Relaxed structures: NiTe2

In NiTe2, one Ni atom in 8 was replaced by Cr or Co. All runs used one cell of 24 atoms, in which the atoms and the lattice relaxed.

NiTe2 (Pa-3), relaxed in PBEsol (VASP):
{"group": "Pa-3", "cell": {"a": 6.3}, "sites": [["Ni", "4a", 0, 0, 0], ["Te", "8c", 0.1367, 0.6367, 0.8633]]}

Cr substituting for Ni in NiTe2 (Pa-3), 1 in 8, spin-polarized, relaxed in r2SCAN (VASP):
{"group": "R-3", "cell": {"a": 9.113, "c": 22.2}, "sites": [["Cr", "3b", 0, 0, 0.5], ["Ni", "3a", 0, 0, 0], ["Ni", "9d", 0, 0.5, 0.5], ["Ni", "9e", 0, 0.5, 0], ["Te", "6c", 0, 0, 0.1831], ["Te", "6c", 0, 0, 0.3183], ["Te", "18f", 0.0086, 0.7547, 0.9391], ["Te", "18f", 0.0114, 0.748, 0.4369]]}

Cr substituting for Ni in NiTe2 (Pa-3), 1 in 8, spin-polarized, relaxed in PBEsol (VASP):
{"group": "R-3", "cell": {"a": 8.959, "c": 21.849}, "sites": [["Cr", "3b", 0, 0, 0.5], ["Ni", "3a", 0, 0, 0], ["Ni", "9d", 0, 0.5, 0.5], ["Ni", "9e", 0, 0.5, 0], ["Te", "6c", 0, 0, 0.1822], ["Te", "6c", 0, 0, 0.3195], ["Te", "18f", 0.0127, 0.7539, 0.4383], ["Te", "18f", 0.0143, 0.7573, 0.9398]]}

Co substituting for Ni in NiTe2 (Pa-3), 1 in 8, relaxed in r2SCAN (VASP):
{"group": "R-3", "cell": {"a": 9.003, "c": 22.135}, "sites": [["Co", "3a", 0, 0, 0], ["Ni", "3b", 0, 0, 0.5], ["Ni", "9d", 0, 0.5, 0.5], ["Ni", "9e", 0, 0.5, 0], ["Te", "6c", 0, 0, 0.1834], ["Te", "6c", 0, 0, 0.3175], ["Te", "18f", 0.0116, 0.2507, 0.9395], ["Te", "18f", 0.0136, 0.2573, 0.4392]]}

Co substituting for Ni in NiTe2 (Pa-3), 1 in 8, relaxed in PBEsol (VASP):
{"group": "R-3", "cell": {"a": 8.886, "c": 21.841}, "sites": [["Co", "3a", 0, 0, 0], ["Ni", "3b", 0, 0, 0.5], ["Ni", "9d", 0, 0.5, 0.5], ["Ni", "9e", 0, 0.5, 0], ["Te", "6c", 0, 0, 0.1823], ["Te", "6c", 0, 0, 0.3184], ["Te", "18f", 0.0146, 0.2526, 0.9398], ["Te", "18f", 0.0168, 0.2587, 0.4395]]}
